Relaxed structures: SrAlGeH

In SrAlGeH, every Ge atom was replaced by Si or Sn. Each began in the structure of SrAlGeH, and the atoms and the lattice relaxed within its symmetry.

SrAlGeH (P3m1), relaxed in r2SCAN (VASP):
{"group": "P3m1", "cell": {"a": 4.239, "c": 4.992}, "sites": [["Al", "1a", 0, 0, 0.4575], ["Ge", "1c", "2/3", "1/3", 0.56], ["H", "1a", 0, 0, 0.1116], ["Sr", "1b", "1/3", "2/3", 0]]}

SrAlGeH (P3m1), relaxed in PBEsol (GPAW):
{"group": "P3m1", "cell": {"a": 4.241, "c": 4.85}, "sites": [["Al", "1a", 0, 0, 0.4616], ["Ge", "1c", "2/3", "1/3", 0.5629], ["H", "1a", 0, 0, 0.0995], ["Sr", "1b", "1/3", "2/3", 0.0052]]}

SrAlGeH (P3m1), relaxed in SCAN (VASP):
{"group": "P3m1", "cell": {"a": 4.238, "c": 4.988}, "sites": [["Al", "1a", 0, 0, 0.4578], ["Ge", "1c", "2/3", "1/3", 0.5604], ["H", "1a", 0, 0, 0.1113], ["Sr", "1b", "1/3", "2/3", 0.9997]]}

SrAlSiH (P3m1), relaxed in SCAN (VASP):
{"group": "P3m1", "cell": {"a": 4.209, "c": 4.963}, "sites": [["Al", "1a", 0, 0, 0.4621], ["H", "1a", 0, 0, 0.1125], ["Si", "1c", "2/3", "1/3", 0.5534], ["Sr", "1b", "1/3", "2/3", 0.0012]]}

SrAlSnH (P3m1), relaxed in PBEsol (GPAW):
{"group": "P3m1", "cell": {"a": 4.475, "c": 4.968}, "sites": [["Al", "1a", 0, 0, 0.445], ["H", "1a", 0, 0, 0.0937], ["Sn", "1c", "2/3", "1/3", 0.5718], ["Sr", "1b", "1/3", "2/3", 0.0188]]}

SrAlSnH (P3m1), relaxed in SCAN (VASP):
{"group": "P3m1", "cell": {"a": 4.492, "c": 5.121}, "sites": [["Al", "1a", 0, 0, 0.4395], ["H", "1a", 0, 0, 0.1046], ["Sn", "1c", "2/3", "1/3", 0.57], ["Sr", "1b", "1/3", "2/3", 0.0151]]}

SrAlSiH (P3m1), held on the lattice of SrAlGeH, relaxed in r2SCAN (VASP):
{"group": "P3m1", "cell": {"a": 4.239, "c": 4.991}, "sites": [["Al", "1a", 0, 0, 0.4608], ["H", "1a", 0, 0, 0.1129], ["Si", "1c", "2/3", "1/3", 0.5542], ["Sr", "1b", "1/3", "2/3", 0.0013]]}

SrAlSiH (P3m1), held on the lattice of SrAlGeH, relaxed in PBEsol (GPAW):
{"group": "P3m1", "cell": {"a": 4.241, "c": 4.85}, "sites": [["Al", "1a", 0, 0, 0.4659], ["H", "1a", 0, 0, 0.1018], ["Si", "1c", "2/3", "1/3", 0.5559], ["Sr", "1b", "1/3", "2/3", 0.0057]]}

SrAlSiH (P3m1), held on the lattice of SrAlGeH, relaxed in SCAN (VASP):
{"group": "P3m1", "cell": {"a": 4.238, "c": 4.989}, "sites": [["Al", "1a", 0, 0, 0.4618], ["H", "1a", 0, 0, 0.1136], ["Si", "1c", "2/3", "1/3", 0.5531], ["Sr", "1b", "1/3", "2/3", 0.0007]]}
